La2Ti2O5Se2 (I4/mmm)

La2Ti2O5Se2 was derived from La2Hf2O5Se2 (I4/mmm) by replacing Hf by Ti.

Method
r2SCAN: meta-GGA DFT (VASP), gave the structure
HSE06: hybrid DFT (VASP), at the r2SCAN geometry
PBEsol: plane-wave DFT (VASP), relaxed for itself

Computing times, on virtual CPUs of a shared Intel Xeon server
Method | k-points | One run
r2SCAN (VASP) | 6×6×6 | 4.8 min on 2 CPUs
PBEsol (VASP) | 6×6×6 | 2.2 min on 2 CPUs
B3PW91 (VASP) | 3×3×3 | 7.6 min on 8 CPUs
HSE06 (VASP) | 3×3×3 | 8.4 min on 8 CPUs
One run is the wall time to compute the 11-atom cell from scratch, at fixed geometry with those k-points, plus any analysis of its bands, orbitals and charges, which differs between methods.

Optical values are for the mean permittivity over polarisations, from direct transitions, broadened by 0.1 eV or more, and lack excitons, local fields and phonons. They have a k-mesh of their own (8×8×8), which can leave them a few per cent off. For HSE06 they come from the transitions of r2SCAN, all moved by the difference between the direct gaps, which can jump by a few tenths of an eV where that gap changes its k-point or its bands. The onset of absorption is not the band gap. In tests on known crystals, it was typically 23% too low in PBEsol and 8% too low in r2SCAN, but 9% too high with the hybrid HSE06.

Structure
The crystal is tetragonal (I4/mmm). Its primitive cell in extended XYZ format, in Å:
11
Lattice="0 -3.929 0 -3.929 0 0 1.9645 -1.9645 -12.1824" pbc="T T T"
O 0 0 0
O -1.965 -3.929 -9.978
O 0 -1.965 -2.204
O 0 -1.965 -9.978
O -1.965 -3.929 -2.204
Se -1.965 -1.965 -7.287
Se 0 -3.929 -4.896
La -1.965 -1.965 -3.825
La 0 -3.929 -8.358
Ti -1.965 -1.965 -10.386
Ti 0 -3.929 -1.797

Properties
Band gap (eV): r2SCAN gives 0.59, HSE06 gives 1.31, PBEsol gives 0.13
Formation energy (eV/atom): r2SCAN gives −3.136, PBEsol gives −2.916
Volume per atom (Å³): r2SCAN gives 17.10, PBEsol gives 16.58
Onset of strong absorption (10 per μm), in eV: r2SCAN gives 2.48, HSE06 gives 3.11, PBEsol gives 2.17

In r2SCAN the gap is direct; the valence edge is mainly Se p; the conduction edge is mainly Ti d. The hybrid B3PW91 in the program VASP disagrees on the band gap, giving 1.65 eV.

Stability
At 0 K, the machine-learned potential MACE-MPA-0+D3(BJ) finds no imaginary vibration in a supercell of 44 atoms.